Relaxed structures: TiTaNb2C4

One point defect at a time was put into TiTaNb2C4: C vacancy (next to 5 Nb and 1 Ti); Ti vacancy. The perfect cell has 32 atoms. Its lattice was held, and the atoms relaxed.

TiTaNb2C4 (P4mm), relaxed in r2SCAN:
{"group": "P4mm", "cell": {"a": 3.147, "c": 8.86}, "sites": [["C", "1a", 0, 0, 0.2543], ["C", "1a", 0, 0, 0.7452], ["C", "1b", 0.5, 0.5, 0.0018], ["C", "1b", 0.5, 0.5, 0.4986], ["Nb", "1a", 0, 0, 0.9974], ["Nb", "1b", 0.5, 0.5, 0.7447], ["Ta", "1b", 0.5, 0.5, 0.2564], ["Ti", "1a", 0, 0, 0.5016]]}

TiTaNb2C4 (P4mm), relaxed in PBEsol:
{"group": "P4mm", "cell": {"a": 3.126, "c": 8.801}, "sites": [["C", "1a", 0, 0, 0.2543], ["C", "1a", 0, 0, 0.7452], ["C", "1b", 0.5, 0.5, 0.0014], ["C", "1b", 0.5, 0.5, 0.499], ["Nb", "1a", 0, 0, 0.9978], ["Nb", "1b", 0.5, 0.5, 0.7452], ["Ta", "1b", 0.5, 0.5, 0.2557], ["Ti", "1a", 0, 0, 0.5014]]}

A neutral C vacancy (next to 5 Nb and 1 Ti) in TiTaNb2C4 (P4mm), 32-atom cell, relaxed in r2SCAN:
{"group": "I4mm", "cell": {"a": 6.294, "c": 17.719}, "sites": [["C", "2a", 0, 0, 0.3718], ["C", "2a", 0, 0, 0.6278], ["C", "2a", 0, 0, 0.8732], ["C", "4b", 0, 0.5, 0.1277], ["C", "4b", 0, 0.5, 0.3732], ["C", "8c", 0.248, 0.248, 0.2504], ["C", "8c", 0.249, 0.249, 0.9994], ["Nb", "2a", 0, 0, 0.4979], ["Nb", "2a", 0, 0, 0.9961], ["Nb", "4b", 0, 0.5, 0.0045], ["Nb", "8c", 0.2414, 0.2414, 0.6269], ["Ta", "8c", 0.2492, 0.2492, 0.8721], ["Ti", "2a", 0, 0, 0.2548], ["Ti", "2a", 0, 0, 0.7516], ["Ti", "4b", 0, 0.5, 0.2468]]}

A neutral C vacancy (next to 5 Nb and 1 Ti) in TiTaNb2C4 (P4mm), 32-atom cell, relaxed in PBEsol:
{"group": "I4mm", "cell": {"a": 6.251, "c": 17.603}, "sites": [["C", "2a", 0, 0, 0.372], ["C", "2a", 0, 0, 0.6278], ["C", "2a", 0, 0, 0.8732], ["C", "4b", 0, 0.5, 0.1276], ["C", "4b", 0, 0.5, 0.3732], ["C", "8c", 0.2479, 0.2479, 0.2501], ["C", "8c", 0.2489, 0.2489, 0.9996], ["Nb", "2a", 0, 0, 0.4984], ["Nb", "2a", 0, 0, 0.9961], ["Nb", "4b", 0, 0.5, 0.0037], ["Nb", "8c", 0.2415, 0.2415, 0.6267], ["Ta", "8c", 0.2494, 0.2494, 0.8724], ["Ti", "2a", 0, 0, 0.2545], ["Ti", "2a", 0, 0, 0.7514], ["Ti", "4b", 0, 0.5, 0.2472]]}

A neutral Ti vacancy in TiTaNb2C4 (P4mm), 32-atom cell, relaxed in r2SCAN:
{"group": "I4mm", "cell": {"a": 6.294, "c": 17.719}, "sites": [["C", "2a", 0, 0, 0.1227], ["C", "2a", 0, 0, 0.3769], ["C", "2a", 0, 0, 0.628], ["C", "2a", 0, 0, 0.8721], ["C", "4b", 0, 0.5, 0.1277], ["C", "4b", 0, 0.5, 0.373], ["C", "8c", 0.2427, 0.2427, 0.7504], ["C", "8c", 0.25, 0.25, 0.4992], ["Nb", "2a", 0, 0, 0.5052], ["Nb", "2a", 0, 0, 0.996], ["Nb", "4b", 0, 0.5, 0.0017], ["Nb", "8c", 0.2459, 0.2459, 0.1312], ["Ta", "8c", 0.2458, 0.2458, 0.3684], ["Ti", "2a", 0, 0, 0.7497], ["Ti", "4b", 0, 0.5, 0.2492]]}

A neutral Ti vacancy in TiTaNb2C4 (P4mm), 32-atom cell, relaxed in PBEsol:
{"group": "I4mm", "cell": {"a": 6.251, "c": 17.603}, "sites": [["C", "2a", 0, 0, 0.1234], ["C", "2a", 0, 0, 0.3765], ["C", "2a", 0, 0, 0.6284], ["C", "2a", 0, 0, 0.8719], ["C", "4b", 0, 0.5, 0.1276], ["C", "4b", 0, 0.5, 0.3731], ["C", "8c", 0.2435, 0.2435, 0.7503], ["C", "8c", 0.25, 0.25, 0.9994], ["Nb", "2a", 0, 0, 0.505], ["Nb", "2a", 0, 0, 0.9961], ["Nb", "4b", 0, 0.5, 0.0014], ["Nb", "8c", 0.2465, 0.2465, 0.1303], ["Ta", "8c", 0.2463, 0.2463, 0.3693], ["Ti", "2a", 0, 0, 0.7497], ["Ti", "4b", 0, 0.5, 0.2493]]}
